Relaxed structures: CdIn2Se4

In CdIn2Se4, a fraction x of the In atoms was replaced by Ga. Every composition used one cell of 7 atoms with 2 of these sites, and the atoms and the lattice relaxed.

CdInGaSe4 (I-4), relaxed in PBEsol (VASP):
{"group": "I-4", "cell": {"a": 5.72, "c": 11.313}, "sites": [["Cd", "2a", 0, 0, 0], ["Ga", "2b", 0, 0, 0.5], ["In", "2d", 0, 0.5, 0.75], ["Se", "8g", 0.2048, 0.2608, 0.3665]]}
